Relaxed structures: KLiNb2O6

In KLiNb2O6, a fraction x of the Nb atoms was replaced by Ta. Every composition used one cell of 10 atoms with 2 of these sites, and the atoms and the lattice relaxed.

KLiTaNbO6 (R3), unstable to distortion according to a learned potential, relaxed in PBE (VASP):
{"group": "R3", "cell": {"a": 5.628, "c": 14.116}, "sites": [["K", "3a", 0, 0, 0.2452], ["Li", "3a", 0, 0, 0.8023], ["Nb", "3a", 0, 0, 0.497], ["O", "9b", 0.1453, 0.3345, 0.0691], ["O", "9b", 0.1615, 0.819, 0.5637], ["Ta", "3a", 0, 0, 0.0007]]}

KLiTa2O6 (R3), unstable to distortion according to a learned potential, relaxed in PBE (VASP):
{"group": "R3", "cell": {"a": 5.632, "c": 14.09}, "sites": [["K", "3a", 0, 0, 0.2444], ["Li", "3a", 0, 0, 0.8028], ["O", "9b", 0.1562, 0.3348, 0.0696], ["O", "9b", 0.1666, 0.8229, 0.5645], ["Ta", "3a", 0, 0, 0.495], ["Ta", "3a", 0, 0, 0.9991]]}
